Crystal record: Rb2CoAs2 (Cmcm)

The starting structure is that of Rb2NiAs2 (Cmcm), with Ni replaced by Co.

VASP relaxed the atoms and the lattice in PBE, with PBE PAW potentials (Co, As, Rb_sv), a 520 eV cutoff, Gaussian smearing of 0.1 eV and 4×4×5 k-points along the computed cell's own vectors. The spins are collinear and spin–orbit coupling is left out, so no moment has an orbital part. An atom's moment is the part within a sphere round it, so the atoms' moments needn't add up to the cell's. In a test, such moments on V to Ni lay typically 0.2 to 0.4 μB from measured ordered moments. In a test, a search of spin orders like the one below ended with antiparallel spins for three in four known antiferromagnets, and with parallel ones for seven in eight ferromagnets.

Computing times, on virtual CPUs of a shared server
Method | k-points | Work | Runs | Total CPU time
PBE (VASP) | 4×4×5 | 1 cell of 10 atoms, relaxed | 6 | 4.2 h
A total includes any relaxation, mostly from another method's geometry, and further runs for band edges, spin states, other properties or references, whose cells and meshes can differ.

The PBE formation energy is against the pure elements, each relaxed by the same method, and has no fitted corrections. In a test on known compounds, such values lay typically 0.05 eV per atom from measured enthalpies, and over 0.18 in one case of ten. It doesn't show whether the crystal is stable against other compounds.

Net spin moment of the 10-atom cell: PBE gives 2.07 μB
Formation energy: PBE gives −0.283 eV/atom
Volume: PBE gives 30.29 Å³ per atom

In PBE the state given has parallel spins, and no gap or one of under 0.1 eV. Its spins started with sizes of 2.5 μB on Co. The crystal was first relaxed from a start with parallel spins, and two other patterns of signs were then tried at that geometry. The first state is the one given. The nearest other had antiparallel spins that cancel, and lay within 1 meV per atom of Co of it, above or below. So small a difference leaves the true order open. The relaxation kept the symmetry of the atoms and their starting spins. Any distortions of under 0.02 Å were then averaged out.

The crystal is orthorhombic (Cmcm). Its 10-atom cell in fractional coordinates:
a, b, c = 8.388, 8.388, 5.685 Å; α, β, γ = 90°, 90°, 130.78°
Co 0 0 0.5
Co 0 0 0
As 0.9203 0.7269 0.75
As 0.0797 0.2731 0.25
As 0.2731 0.0797 0.75
As 0.7269 0.9203 0.25
Rb 0.7878 0.2122 0.75
Rb 0.2122 0.7878 0.25
Rb 0.4155 0.5845 0.75
Rb 0.5845 0.4155 0.25

Spin moments in μB, in the same order of atoms:
PBE: 1.11 1.11 −0.01 −0.01 −0.01 −0.01 0.00 0.00 0.00 0.00